Crystal record: Sc4In3Se (Cmmm)

Sc4In3Se was derived from Sc4Bi3Te (Cmmm) by replacing Bi by In, then replacing Te by Se.

VASP relaxed the cell in r2SCAN, with PBE PAW potentials (Sc_sv, Se, In_d), a 450 eV cutoff, Gaussian smearing of 0.1 eV. That geometry also served for the hybrid HSE06 (VASP). A copy was also relaxed with PBEsol (GPAW) and the machine-learned potential PET-OMAD-S.

Computing times, on virtual CPUs of a shared Intel Xeon server
Method | k-points | One run
r2SCAN (VASP) | 5×5×10 | not given
r2SCAN (GPAW) | 5×5×10 | 4.2 min on 8 CPUs
PBEsol (GPAW) | 5×5×10 | 2.4 min on 6 CPUs
v2-sregTM (VASP) | 5×5×10 | not given
HSE06 (VASP) | 4×4×10 | not given
PET-OMAD-S | n/a | under 1 s on 1 CPU
One run is the wall time to compute the 8-atom cell from scratch, at fixed geometry with those k-points, plus any analysis of its bands, orbitals and charges, which differs between methods. HSE06 (VASP) takes its exact exchange from every second k-point along each axis.

A machine-learned potential finds that this structure, once disturbed, distorts and gains at least 47 meV per atom. HSE06 tends to make a metal's bands too wide and its moments too large, so a GGA is often nearer to measurement. The density of states is a broadened average over interpolated bands, and can be 20% or more from the value at the Fermi level itself.

Method | Formation energy (eV/atom) | Volume per atom (Å³) | Density of states at E_F (states/eV per atom)
r2SCAN | −0.669 | 23.94 | 0.64
HSE06 | n/a | n/a | 0.52
PBEsol | −0.605 | 22.94 | 0.65
PET-OMAD-S | −0.573 | 23.17 | n/a

It has no band gap in r2SCAN, and the states at the Fermi level are mainly Sc d. It has none in HSE06 either.

At 0 K, PET-OMAD-S finds it unstable, with imaginary vibration at the zone centre (down to 56i cm⁻¹).

Orthorhombic, Cmmm (No. 65), with a = 9.362 Å, b = 11.577 Å, c = 3.534 Å
Sc 4g (0.220, 0, 0), 4j (0, 0.2341, 1/2)
Se 2d (0, 0, 1/2)
In 2c (0, 1/2, 1/2), 4e (1/4, 1/4, 0)